Relaxed structures: Si3C

Biaxial strain was applied to Si3C in the (001) plane. Positive strain is tensile. The atoms and the rest of the lattice relaxed, so that the only stress is the imposed one.

Si3C (P-4m2), +1.2% biaxial strain in the (001) plane, relaxed in r2SCAN (VASP):
{"group": "P-4m2", "cell": {"a": 3.469, "c": 4.962}, "sites": [["C", "1d", 0, 0, 0.5], ["Si", "1b", 0.5, 0.5, 0], ["Si", "2g", 0, 0.5, 0.7039]]}

Si3C (P-4m2), +1.2% biaxial strain in the (001) plane, relaxed in PBEsol (VASP):
{"group": "P-4m2", "cell": {"a": 3.454, "c": 4.963}, "sites": [["C", "1d", 0, 0, 0.5], ["Si", "1b", 0.5, 0.5, 0], ["Si", "2g", 0, 0.5, 0.7004]]}

Si3C (P-4m2), +1.2% biaxial strain in the (001) plane, relaxed in LDA (GPAW):
{"group": "P-4m2", "cell": {"a": 3.429, "c": 4.945}, "sites": [["C", "1d", 0, 0, 0.5], ["Si", "1b", 0.5, 0.5, 0], ["Si", "2g", 0, 0.5, 0.7003]]}

Si3C (P-4m2), +2.4% biaxial strain in the (001) plane, relaxed in r2SCAN (VASP):
{"group": "P-4m2", "cell": {"a": 3.51, "c": 4.925}, "sites": [["C", "1d", 0, 0, 0.5], ["Si", "1b", 0.5, 0.5, 0], ["Si", "2g", 0, 0.5, 0.7044]]}

Si3C (P-4m2), +2.4% biaxial strain in the (001) plane, relaxed in PBEsol (VASP):
{"group": "P-4m2", "cell": {"a": 3.495, "c": 4.92}, "sites": [["C", "1d", 0, 0, 0.5], ["Si", "1b", 0.5, 0.5, 0], ["Si", "2g", 0, 0.5, 0.701]]}

Si3C (P-4m2), +2.4% biaxial strain in the (001) plane, relaxed in LDA (GPAW):
{"group": "P-4m2", "cell": {"a": 3.47, "c": 4.901}, "sites": [["C", "1d", 0, 0, 0.5], ["Si", "1b", 0.5, 0.5, 0], ["Si", "2g", 0, 0.5, 0.7009]]}

Si3C (P-4m2), +3.6% biaxial strain in the (001) plane, relaxed in r2SCAN (VASP):
{"group": "P-4m2", "cell": {"a": 3.551, "c": 4.887}, "sites": [["C", "1d", 0, 0, 0.5], ["Si", "1b", 0.5, 0.5, 0], ["Si", "2g", 0, 0.5, 0.705]]}

Si3C (P-4m2), +3.6% biaxial strain in the (001) plane, relaxed in PBEsol (VASP):
{"group": "P-4m2", "cell": {"a": 3.535, "c": 4.877}, "sites": [["C", "1d", 0, 0, 0.5], ["Si", "1b", 0.5, 0.5, 0], ["Si", "2g", 0, 0.5, 0.7016]]}

Si3C (P-4m2), +3.6% biaxial strain in the (001) plane, relaxed in LDA (GPAW):
{"group": "P-4m2", "cell": {"a": 3.51, "c": 4.858}, "sites": [["C", "1d", 0, 0, 0.5], ["Si", "1b", 0.5, 0.5, 0], ["Si", "2g", 0, 0.5, 0.7014]]}

Si3C (P-4m2), +3.6% biaxial strain in the (001) plane, other dimensions held, relaxed in r2SCAN (VASP):
{"group": "P-4m2", "cell": {"a": 3.551, "c": 4.999}, "sites": [["C", "1d", 0, 0, 0.5], ["Si", "1b", 0.5, 0.5, 0], ["Si", "2g", 0, 0.5, 0.7061]]}

Si3C (P-4m2), +3.6% biaxial strain in the (001) plane, other dimensions held, relaxed in PBEsol (VASP):
{"group": "P-4m2", "cell": {"a": 3.535, "c": 5.007}, "sites": [["C", "1d", 0, 0, 0.5], ["Si", "1b", 0.5, 0.5, 0], ["Si", "2g", 0, 0.5, 0.703]]}

Si3C (P-4m2), +3.6% biaxial strain in the (001) plane, other dimensions held, relaxed in LDA (GPAW):
{"group": "P-4m2", "cell": {"a": 3.51, "c": 4.992}, "sites": [["C", "1d", 0, 0, 0.5], ["Si", "1b", 0.5, 0.5, 0], ["Si", "2g", 0, 0.5, 0.7028]]}
